Crystal record: Hf4Fe4Ir2Rh2Al3In (Fmm2)

This crystal was derived from Hf2Fe2IrRhAl2 (P-4m2) by replacing 25% of the Al by In in an ordered pattern.

Structure relaxed by r2SCAN in our DFT code. Relaxed separately: the hybrid HSE06 (our DFT code) and PBEsol (our DFT code).

Computing times, on virtual CPUs of a shared AMD EPYC server
Method | k-points | One run
r2SCAN (our DFT code) | 5×5×5 | 2.4 min on 1 CPU
r2SCAN (VASP) | 5×5×5 | not given
PBEsol (our DFT code) | 5×5×5 | 95 s on 1 CPU
TPSS (VASP) | 5×5×5 | not given
HSE06 (our DFT code) | 5×5×5 | 1.9 min on 8 CPUs
HSE12 (our DFT code) | 5×5×5 | 2.1 min on 8 CPUs
One run is the wall time to compute the 16-atom cell from scratch, at fixed geometry with those k-points, plus any analysis of its bands, orbitals and charges, which differs between methods.

The properties listed below are for a state with no moment on Fe. Spin-orbit coupling is left out of the properties listed below, though the crystal holds Ir. The density of states is a broadened average over interpolated bands, and can be 20% or more from the value at the Fermi level itself.

The crystal is orthorhombic (Fmm2). Its primitive cell in extended XYZ format, in Å:
16
Lattice="-4.3682 4.3784 0 -4.3682 -4.3784 0 4.3682 0 6.1838" pbc="T T T"
In 0 2.189 4.649
Al 0 -2.189 4.635
Al -6.552 0 1.548
Al -2.184 0 1.548
Fe -4.368 -4.327 0.024
Fe -4.368 -0.052 0.024
Fe -2.136 -2.189 3.067
Fe -2.233 2.189 3.067
Rh -2.241 -2.189 0.029
Rh -6.495 -2.189 0.029
Hf -4.368 -2.189 1.562
Hf -4.368 2.189 1.51
Hf 2.184 0 4.647
Hf -2.184 0 4.647
Ir 0 -0.058 3.06
Ir -4.368 0.058 3.06

Property | Method and value
Band gap (eV) | r2SCAN gives 0.13, HSE06 gives 0.93, PBEsol gives 0.00
Formation energy (eV/atom) | r2SCAN gives −0.604, HSE06 gives −0.596, PBEsol gives −0.650
Volume per atom (Å³) | r2SCAN gives 14.78, HSE06 gives 14.79, PBEsol gives 14.57
Density of states within 0.4 eV of E_F (states/eV per atom) | PBEsol gives 0.31

The r2SCAN gap is so narrow that the bands may be crossed or inverted. The hybrid HSE12 in our DFT code disagrees on the band gap, giving 1.35 eV.

At 0 K, the machine-learned potential PET-OMat-S finds no imaginary vibration in a supercell of 64 atoms. Its r2SCAN energy of mixing from Hf2Fe2IrRhAl2 and Hf2Fe2IrRhIn2 in the P-4m2 structure is +5 meV/atom.